Relaxed structures: Zn3GaAlO6

In Zn3GaAlO6, every O atom was replaced by S or Se. Each began in the structure of Zn3GaAlO6, and the atoms and the lattice relaxed within its symmetry.

Zn3GaAlO6 (R3m), relaxed in r2SCAN (our DFT code):
{"group": "R3m", "cell": {"a": 3.148, "c": 41.544}, "sites": [["Al", "3a", 0, 0, 0.9986], ["Ga", "3a", 0, 0, 0.8641], ["O", "3a", 0, 0, 0.0848], ["O", "3a", 0, 0, 0.1976], ["O", "3a", 0, 0, 0.3103], ["O", "3a", 0, 0, 0.687], ["O", "3a", 0, 0, 0.8158], ["O", "3a", 0, 0, 0.9126], ["Zn", "3a", 0, 0, 0.132], ["Zn", "3a", 0, 0, 0.2629], ["Zn", "3a", 0, 0, 0.7344]]}

Zn3GaAlO6 (R3m), relaxed in rev-vdW-DF2 (VASP):
{"group": "R3m", "cell": {"a": 3.174, "c": 41.878}, "sites": [["Al", "3a", 0, 0, 0.0014], ["Ga", "3a", 0, 0, 0.1359], ["O", "3a", 0, 0, 0.0874], ["O", "3a", 0, 0, 0.1842], ["O", "3a", 0, 0, 0.3132], ["O", "3a", 0, 0, 0.6895], ["O", "3a", 0, 0, 0.8024], ["O", "3a", 0, 0, 0.9153], ["Zn", "3a", 0, 0, 0.2658], ["Zn", "3a", 0, 0, 0.737], ["Zn", "3a", 0, 0, 0.868]]}

Zn3GaAlO6 (R3m), relaxed in BEEF-vdW (VASP):
{"group": "R3m", "cell": {"a": 3.203, "c": 42.334}, "sites": [["Al", "3a", 0, 0, 0.0015], ["Ga", "3a", 0, 0, 0.1358], ["O", "3a", 0, 0, 0.0874], ["O", "3a", 0, 0, 0.1841], ["O", "3a", 0, 0, 0.3133], ["O", "3a", 0, 0, 0.6895], ["O", "3a", 0, 0, 0.8023], ["O", "3a", 0, 0, 0.9153], ["Zn", "3a", 0, 0, 0.2659], ["Zn", "3a", 0, 0, 0.737], ["Zn", "3a", 0, 0, 0.868]]}

Zn3GaAlO6 (R3m), relaxed in r2SCAN+D4 (our DFT code):
{"group": "R3m", "cell": {"a": 3.139, "c": 41.429}, "sites": [["Al", "3a", 0, 0, 0.9986], ["Ga", "3a", 0, 0, 0.8641], ["O", "3a", 0, 0, 0.0848], ["O", "3a", 0, 0, 0.1976], ["O", "3a", 0, 0, 0.3103], ["O", "3a", 0, 0, 0.687], ["O", "3a", 0, 0, 0.8158], ["O", "3a", 0, 0, 0.9126], ["Zn", "3a", 0, 0, 0.132], ["Zn", "3a", 0, 0, 0.2629], ["Zn", "3a", 0, 0, 0.7344]]}

Zn3GaAlO6 (R3m), relaxed in HSE06 (our DFT code):
{"group": "R3m", "cell": {"a": 3.154, "c": 41.577}, "sites": [["Al", "3a", 0, 0, 0.9986], ["Ga", "3a", 0, 0, 0.8641], ["O", "3a", 0, 0, 0.0848], ["O", "3a", 0, 0, 0.1976], ["O", "3a", 0, 0, 0.3104], ["O", "3a", 0, 0, 0.6869], ["O", "3a", 0, 0, 0.8159], ["O", "3a", 0, 0, 0.9125], ["Zn", "3a", 0, 0, 0.1322], ["Zn", "3a", 0, 0, 0.2628], ["Zn", "3a", 0, 0, 0.7344]]}

Zn3GaAlO6 (R3m), relaxed in HISS (our DFT code):
{"group": "R3m", "cell": {"a": 3.134, "c": 41.358}, "sites": [["Al", "3a", 0, 0, 0.9986], ["Ga", "3a", 0, 0, 0.8641], ["O", "3a", 0, 0, 0.0848], ["O", "3a", 0, 0, 0.1976], ["O", "3a", 0, 0, 0.3103], ["O", "3a", 0, 0, 0.687], ["O", "3a", 0, 0, 0.8158], ["O", "3a", 0, 0, 0.9125], ["Zn", "3a", 0, 0, 0.1321], ["Zn", "3a", 0, 0, 0.2628], ["Zn", "3a", 0, 0, 0.7344]]}

Zn3GaAlO6 (R3m), relaxed in LDA (CP2K):
{"group": "R3m", "cell": {"a": 3.133, "c": 41.197}, "sites": [["Al", "3a", 0, 0, 0.0014], ["Ga", "3a", 0, 0, 0.1359], ["O", "3a", 0, 0, 0.0872], ["O", "3a", 0, 0, 0.1844], ["O", "3a", 0, 0, 0.3131], ["O", "3a", 0, 0, 0.6895], ["O", "3a", 0, 0, 0.8024], ["O", "3a", 0, 0, 0.9154], ["Zn", "3a", 0, 0, 0.2657], ["Zn", "3a", 0, 0, 0.7369], ["Zn", "3a", 0, 0, 0.8681]]}

Zn3GaAlS6 (R3m), relaxed in PBEsol (our DFT code):
{"group": "R3m", "cell": {"a": 3.693, "c": 53.237}, "sites": [["Al", "3a", 0, 0, 0.9996], ["Ga", "3a", 0, 0, 0.1461], ["S", "3a", 0, 0, 0.0817], ["S", "3a", 0, 0, 0.1899], ["S", "3a", 0, 0, 0.3086], ["S", "3a", 0, 0, 0.6884], ["S", "3a", 0, 0, 0.7965], ["S", "3a", 0, 0, 0.9159], ["Zn", "3a", 0, 0, 0.2663], ["Zn", "3a", 0, 0, 0.7333], ["Zn", "3a", 0, 0, 0.8736]]}

Zn3GaAlS6 (R3m), relaxed in BEEF-vdW (VASP):
{"group": "R3m", "cell": {"a": 3.758, "c": 54.752}, "sites": [["Al", "3a", 0, 0, 0.9991], ["Ga", "3a", 0, 0, 0.1472], ["S", "3a", 0, 0, 0.0805], ["S", "3a", 0, 0, 0.1902], ["S", "3a", 0, 0, 0.3084], ["S", "3a", 0, 0, 0.6871], ["S", "3a", 0, 0, 0.798], ["S", "3a", 0, 0, 0.9159], ["Zn", "3a", 0, 0, 0.2667], ["Zn", "3a", 0, 0, 0.7326], ["Zn", "3a", 0, 0, 0.8742]]}

Zn3GaAlS6 (R3m), relaxed in r2SCAN+D4 (our DFT code):
{"group": "R3m", "cell": {"a": 3.697, "c": 53.445}, "sites": [["Al", "3a", 0, 0, 0.9996], ["Ga", "3a", 0, 0, 0.1464], ["S", "3a", 0, 0, 0.0813], ["S", "3a", 0, 0, 0.1898], ["S", "3a", 0, 0, 0.3084], ["S", "3a", 0, 0, 0.6881], ["S", "3a", 0, 0, 0.7973], ["S", "3a", 0, 0, 0.9157], ["Zn", "3a", 0, 0, 0.2664], ["Zn", "3a", 0, 0, 0.7333], ["Zn", "3a", 0, 0, 0.8737]]}

Zn3GaAlS6 (R3m), relaxed in HSE06 (our DFT code):
{"group": "R3m", "cell": {"a": 3.726, "c": 53.704}, "sites": [["Al", "3a", 0, 0, 0.0004], ["Ga", "3a", 0, 0, 0.8539], ["S", "3a", 0, 0, 0.0844], ["S", "3a", 0, 0, 0.2024], ["S", "3a", 0, 0, 0.3122], ["S", "3a", 0, 0, 0.6913], ["S", "3a", 0, 0, 0.8106], ["S", "3a", 0, 0, 0.9184], ["Zn", "3a", 0, 0, 0.1265], ["Zn", "3a", 0, 0, 0.2664], ["Zn", "3a", 0, 0, 0.7335]]}

Zn3GaAlS6 (R3m), relaxed in HISS (our DFT code):
{"group": "R3m", "cell": {"a": 3.705, "c": 53.394}, "sites": [["Al", "3a", 0, 0, 0.9997], ["Ga", "3a", 0, 0, 0.146], ["S", "3a", 0, 0, 0.0816], ["S", "3a", 0, 0, 0.1893], ["S", "3a", 0, 0, 0.3086], ["S", "3a", 0, 0, 0.6879], ["S", "3a", 0, 0, 0.798], ["S", "3a", 0, 0, 0.9155], ["Zn", "3a", 0, 0, 0.2664], ["Zn", "3a", 0, 0, 0.7337], ["Zn", "3a", 0, 0, 0.8734]]}

Zn3GaAlS6 (R3m), relaxed in LDA (CP2K):
{"group": "R3m", "cell": {"a": 3.659, "c": 52.909}, "sites": [["Al", "3a", 0, 0, 0.0004], ["Ga", "3a", 0, 0, 0.8537], ["S", "3a", 0, 0, 0.084], ["S", "3a", 0, 0, 0.2037], ["S", "3a", 0, 0, 0.3115], ["S", "3a", 0, 0, 0.6914], ["S", "3a", 0, 0, 0.8099], ["S", "3a", 0, 0, 0.9184], ["Zn", "3a", 0, 0, 0.1263], ["Zn", "3a", 0, 0, 0.2669], ["Zn", "3a", 0, 0, 0.7337]]}

Zn3GaAlSe6 (R3m), relaxed in r2SCAN (our DFT code):
{"group": "R3m", "cell": {"a": 3.902, "c": 57.088}, "sites": [["Al", "3a", 0, 0, 0.9988], ["Ga", "3a", 0, 0, 0.148], ["Se", "3a", 0, 0, 0.0804], ["Se", "3a", 0, 0, 0.1909], ["Se", "3a", 0, 0, 0.3079], ["Se", "3a", 0, 0, 0.6876], ["Se", "3a", 0, 0, 0.7975], ["Se", "3a", 0, 0, 0.916], ["Zn", "3a", 0, 0, 0.2662], ["Zn", "3a", 0, 0, 0.7322], ["Zn", "3a", 0, 0, 0.8744]]}

Zn3GaAlSe6 (R3m), relaxed in PBEsol (our DFT code):
{"group": "R3m", "cell": {"a": 3.883, "c": 56.448}, "sites": [["Al", "3a", 0, 0, 0.9992], ["Ga", "3a", 0, 0, 0.1471], ["Se", "3a", 0, 0, 0.0814], ["Se", "3a", 0, 0, 0.1907], ["Se", "3a", 0, 0, 0.3083], ["Se", "3a", 0, 0, 0.6883], ["Se", "3a", 0, 0, 0.796], ["Se", "3a", 0, 0, 0.9161], ["Zn", "3a", 0, 0, 0.2661], ["Zn", "3a", 0, 0, 0.7327], ["Zn", "3a", 0, 0, 0.874]]}

Zn3GaAlSe6 (R3m), relaxed in rev-vdW-DF2 (VASP):
{"group": "R3m", "cell": {"a": 3.919, "c": 57.267}, "sites": [["Al", "3a", 0, 0, 0.001], ["Ga", "3a", 0, 0, 0.8526], ["Se", "3a", 0, 0, 0.0839], ["Se", "3a", 0, 0, 0.2037], ["Se", "3a", 0, 0, 0.312], ["Se", "3a", 0, 0, 0.6917], ["Se", "3a", 0, 0, 0.8093], ["Se", "3a", 0, 0, 0.9187], ["Zn", "3a", 0, 0, 0.1258], ["Zn", "3a", 0, 0, 0.2676], ["Zn", "3a", 0, 0, 0.7337]]}

Zn3GaAlSe6 (R3m), relaxed in BEEF-vdW (VASP):
{"group": "R3m", "cell": {"a": 3.969, "c": 58.226}, "sites": [["Al", "3a", 0, 0, 0.0013], ["Ga", "3a", 0, 0, 0.8519], ["Se", "3a", 0, 0, 0.0838], ["Se", "3a", 0, 0, 0.2026], ["Se", "3a", 0, 0, 0.3129], ["Se", "3a", 0, 0, 0.6918], ["Se", "3a", 0, 0, 0.8089], ["Se", "3a", 0, 0, 0.9197], ["Zn", "3a", 0, 0, 0.1254], ["Zn", "3a", 0, 0, 0.2681], ["Zn", "3a", 0, 0, 0.7335]]}

Zn3GaAlSe6 (R3m), relaxed in r2SCAN+D4 (our DFT code):
{"group": "R3m", "cell": {"a": 3.886, "c": 56.734}, "sites": [["Al", "3a", 0, 0, 0.001], ["Ga", "3a", 0, 0, 0.8524], ["Se", "3a", 0, 0, 0.084], ["Se", "3a", 0, 0, 0.203], ["Se", "3a", 0, 0, 0.3121], ["Se", "3a", 0, 0, 0.692], ["Se", "3a", 0, 0, 0.8093], ["Se", "3a", 0, 0, 0.9192], ["Zn", "3a", 0, 0, 0.1258], ["Zn", "3a", 0, 0, 0.2675], ["Zn", "3a", 0, 0, 0.7338]]}

Zn3GaAlSe6 (R3m), relaxed in HSE06 (our DFT code):
{"group": "R3m", "cell": {"a": 3.916, "c": 56.908}, "sites": [["Al", "3a", 0, 0, 0.9992], ["Ga", "3a", 0, 0, 0.1471], ["Se", "3a", 0, 0, 0.0812], ["Se", "3a", 0, 0, 0.1902], ["Se", "3a", 0, 0, 0.3084], ["Se", "3a", 0, 0, 0.6878], ["Se", "3a", 0, 0, 0.7968], ["Se", "3a", 0, 0, 0.9159], ["Zn", "3a", 0, 0, 0.2664], ["Zn", "3a", 0, 0, 0.7329], ["Zn", "3a", 0, 0, 0.874]]}

Zn3GaAlSe6 (R3m), relaxed in HISS (our DFT code):
{"group": "R3m", "cell": {"a": 3.892, "c": 56.58}, "sites": [["Al", "3a", 0, 0, 0.9993], ["Ga", "3a", 0, 0, 0.1472], ["Se", "3a", 0, 0, 0.0812], ["Se", "3a", 0, 0, 0.1901], ["Se", "3a", 0, 0, 0.3083], ["Se", "3a", 0, 0, 0.6878], ["Se", "3a", 0, 0, 0.7971], ["Se", "3a", 0, 0, 0.9158], ["Zn", "3a", 0, 0, 0.2663], ["Zn", "3a", 0, 0, 0.733], ["Zn", "3a", 0, 0, 0.8739]]}
